Relaxed structures: IrB2

In IrB2, every B atom was replaced by C or Ga. Each began in the structure of IrB2, and the atoms and the lattice relaxed within its symmetry.

IrB2 (Pmmn), relaxed in LDA (GPAW):
{"group": "Pmmn", "origin": 2, "cell": {"a": 3.097, "b": 4.481, "c": 3.981}, "sites": [["B", "4e", 0.25, 0.05, 0.6497], ["Ir", "2a", 0.25, 0.25, 0.163]]}

IrB2 (Pmmn), relaxed in MS-B86bl (VASP):
{"group": "Pmmn", "origin": 2, "cell": {"a": 3.139, "b": 4.513, "c": 4.023}, "sites": [["B", "4e", 0.25, 0.0501, 0.6508], ["Ir", "2a", 0.25, 0.25, 0.1633]]}

IrC2 (Immm), unstable to distortion according to a learned potential, relaxed in PBEsol (our DFT code):
{"group": "Immm", "cell": {"a": 2.735, "b": 4.441, "c": 4.834}, "sites": [["C", "4g", 0, 0.1513, 0], ["Ir", "2c", 0, 0, 0.5]]}

IrC2 (Immm), unstable to distortion according to a learned potential, relaxed in LDA (GPAW):
{"group": "Immm", "cell": {"a": 2.717, "b": 4.415, "c": 4.775}, "sites": [["C", "4g", 0, 0.1514, 0], ["Ir", "2c", 0, 0, 0.5]]}

IrC2 (Immm), unstable to distortion according to a learned potential, relaxed in MS-B86bl (VASP):
{"group": "Immm", "cell": {"a": 2.742, "b": 4.453, "c": 4.899}, "sites": [["C", "4g", 0, 0.1511, 0], ["Ir", "2c", 0, 0, 0.5]]}

IrC2 (Immm), unstable to distortion according to a learned potential, relaxed in HSE06 (our DFT code):
{"group": "Immm", "cell": {"a": 2.748, "b": 4.413, "c": 4.882}, "sites": [["C", "4g", 0, 0.1501, 0], ["Ir", "2c", 0, 0, 0.5]]}

IrGa2 (Immm), relaxed in r2SCAN (our DFT code):
{"group": "Immm", "cell": {"a": 4.15, "b": 4.16, "c": 5.881}, "sites": [["Ga", "4i", 0, 0, 0.2493], ["Ir", "2d", 0, 0.5, 0]]}

IrGa2 (started in Immm), relaxed in PBEsol (our DFT code):
{"group": "Fm-3m", "cell": {"a": 5.864}, "sites": [["Ga", "8c", 0.25, 0.25, 0.25], ["Ir", "4b", 0, 0, 0.5]]}

IrGa2 (Immm), relaxed in LDA (GPAW):
{"group": "Immm", "cell": {"a": 4.111, "b": 4.123, "c": 5.83}, "sites": [["Ga", "4i", 0, 0, 0.2492], ["Ir", "2d", 0, 0.5, 0]]}

IrC2 (Immm), held on the lattice of IrB2, relaxed in r2SCAN (our DFT code):
{"group": "Immm", "cell": {"a": 3.147, "b": 4.015, "c": 4.523}, "sites": [["C", "4j", 0, 0.5, 0.1595], ["Ir", "2a", 0, 0, 0]]}

IrC2 (Immm), held on the lattice of IrB2, relaxed in PBEsol (our DFT code):
{"group": "Immm", "cell": {"a": 3.123, "b": 4.005, "c": 4.509}, "sites": [["C", "4j", 0, 0.5, 0.1616], ["Ir", "2a", 0, 0, 0]]}

IrC2 (Immm), held on the lattice of IrB2, relaxed in LDA (GPAW):
{"group": "Immm", "cell": {"a": 3.097, "b": 3.981, "c": 4.482}, "sites": [["C", "4j", 0, 0.5, 0.1612], ["Ir", "2a", 0, 0, 0]]}

IrC2 (Immm), held on the lattice of IrB2, relaxed in MS-B86bl (VASP):
{"group": "Immm", "cell": {"a": 3.139, "b": 4.023, "c": 4.513}, "sites": [["C", "4j", 0, 0.5, 0.1626], ["Ir", "2a", 0, 0, 0]]}

IrC2 (Immm), held on the lattice of IrB2, relaxed in HSE06 (our DFT code):
{"group": "Immm", "cell": {"a": 3.133, "b": 4.006, "c": 4.491}, "sites": [["C", "4j", 0, 0.5, 0.16], ["Ir", "2a", 0, 0, 0]]}
